Co2Sn3Pb (Fmm2)

Co2Sn3Pb was built from CoSn2 (I4/mcm) by replacing 25% of the Sn by Pb in an ordered pattern.

How was it computed?
r2SCAN: meta-GGA DFT, gave the structure
HSE06: hybrid DFT, relaxed for itself
PBEsol: plane-wave DFT, relaxed for itself
PET-OMat-S: machine-learned potential, relaxed for itself

Computing times, on virtual CPUs of a shared AMD EPYC server
Method | k-points | One run
r2SCAN | 9×9×9 | 1.9 min on 1 CPU
PBEsol | 9×9×9 | 70 s on 1 CPU
r2SCAN (second run) | 9×9×9 | 67 s on 1 CPU
HSE06 | 7×7×7 | 64 s on 6 CPUs
PET-OMat-S | n/a | under 1 s on 1 CPU
PBEsol+DMFT (w2dynamics) | 8×8×8 | not given
One run is the wall time to compute the 6-atom cell from scratch, at fixed geometry with those k-points, plus any analysis of its bands, orbitals and charges, which differs between methods. DMFT's k-points and times are for primitive cells, which can have fewer atoms, and one run covers its bands and all the iterations of its loop.

The properties listed below are for a state with no moment on Co. HSE06 tends to make a metal's bands too wide and its moments too large, so a GGA is often nearer to measurement. The density of states is a broadened average over interpolated bands, and can be 20% or more from the value at the Fermi level itself.

Where are the atoms?
The crystal is orthorhombic (Fmm2). Its primitive cell in extended XYZ format, in Å:
6
Lattice="-3.2133 3.2133 2.7474 3.2133 -3.2133 2.7474 3.1725 3.1725 -2.7474" pbc="T T T"
Co 0.031 0.031 1.374
Co 0.031 0.031 4.121
Pb 1.007 4.221 0
Sn 2.095 -1.118 2.747
Sn 2.122 1.059 0
Sn 1.059 2.122 2.747

What does the calculation predict?
Property | Method and value
Formation energy (eV/atom) | r2SCAN gives 0.200, HSE06 gives 0.280, PBEsol gives −0.021, PET-OMat-S gives 0.047
Volume per atom (Å³) | r2SCAN gives 18.67, HSE06 gives 18.31, PBEsol gives 18.34, PET-OMat-S gives 19.25
Bulk modulus (GPa) | PBEsol gives 109, PET-OMat-S gives 85
Density of states within 0.4 eV of E_F (states/eV per atom) | r2SCAN gives 0.58, HSE06 gives 0.37, PBEsol gives 0.63
Shear modulus (GPa) | PBEsol gives 54, PET-OMat-S gives 45
Debye temperature from elasticity (K) | PBEsol gives 287, PET-OMat-S gives 264

It has no band gap in r2SCAN, and the states at the Fermi level are mainly Co d and Sn p. It has none in HSE06 either. Dynamical mean-field theory (PBEsol+DMFT in w2dynamics; U = 7.3 eV and J = 0.88 eV on Co d) describes the paramagnet at 600 K. Such results depend on U and J. The paramagnet is a Fermi liquid. It has a mass enhancement of 1.4 and no large unscreened d moment.

What is known of its stability?
At 0 K, r2SCAN finds no imaginary vibration at the zone centre. In r2SCAN it is unstable against its elements.